Relaxed structures: W3VS4Se4

The amount of I in W3VS4Se4 was varied, by putting it in place of one Se atom (site 2 of 2) in cells of 36 and 12 atoms. In each cell the atoms and the lattice relaxed.

W3VS4Se4 (P-6m2), spin-polarized, relaxed in LDA (GPAW) (doubtful):
{"group": "P-6m2", "cell": {"a": 3.183, "c": 24.387}, "sites": [["S", "2h", "1/3", "2/3", 0.0631], ["S", "2h", "1/3", "2/3", 0.4412], ["Se", "2i", "2/3", "1/3", 0.1858], ["Se", "2i", "2/3", "1/3", 0.3244], ["V", "1f", "2/3", "1/3", 0.5], ["W", "1e", "2/3", "1/3", 0], ["W", "2h", "1/3", "2/3", 0.2551]]}

I substituting for Se (site 2 of 2) in W3VS4Se4 (P-6m2), 8.33% I, spin-polarized, relaxed in PBE+D3(BJ) (VASP):
{"group": "P31m", "cell": {"a": 5.574, "c": 24.634}, "sites": [["I", "1a", 0, 0, 0.1774], ["S", "3c", 0, 0.3332, 0.9345], ["S", "3c", 0, 0.3332, 0.441], ["S", "3c", 0, 0.3334, 0.5589], ["S", "3c", 0, 0.3347, 0.0607], ["Se", "1a", 0, 0, 0.3256], ["Se", "1a", 0, 0, 0.6766], ["Se", "1a", 0, 0, 0.8154], ["Se", "2b", "1/3", "2/3", 0.1871], ["Se", "2b", "1/3", "2/3", 0.3285], ["Se", "2b", "1/3", "2/3", 0.6766], ["Se", "2b", "1/3", "2/3", 0.8154], ["V", "1a", 0, 0, 0.5003], ["V", "2b", "1/3", "2/3", 0.5002], ["W", "1a", 0, 0, 0.9978], ["W", "2b", "1/3", "2/3", 0.9976], ["W", "3c", 0, 0.3333, 0.7461], ["W", "3c", 0, 0.343, 0.2575]]}

I substituting for Se (site 2 of 2) in W3VS4Se4 (P-6m2), 25% I, spin-polarized, relaxed in PBE+D3(BJ) (VASP):
12
Lattice="3.2297 0 0 -1.6149 2.797 0 0 0 25.0562" pbc="T T T"
W 1.615 0.932 0.177
S 0 1.865 1.729
Se 1.615 0.932 4.67
W 0 1.865 6.374
Se 1.615 0.932 8.082
S 0 1.865 10.98
V 1.615 0.932 12.429
S 0 1.865 13.886
Se 1.615 0.932 16.763
W 0 1.865 18.462
I 1.615 0.932 20.575
S 0 1.865 23.683

I substituting for Se (site 2 of 2) in W3VS4Se4 (P-6m2), 25% I, spin-polarized, relaxed in LDA (GPAW) (doubtful):
12
Lattice="3.2008 0 0 -1.6004 2.7719 0 0 0 24.8879" pbc="T T T"
W 1.6 0.924 0.185
S 0 1.848 1.722
Se 1.6 0.924 4.69
W 0 1.848 6.372
Se 1.6 0.924 8.057
S 0 1.848 10.915
V 1.6 0.924 12.342
S 0 1.848 13.77
Se 1.6 0.924 16.612
W 0 1.848 18.288
I 1.6 0.924 20.388
S 0 1.848 23.54
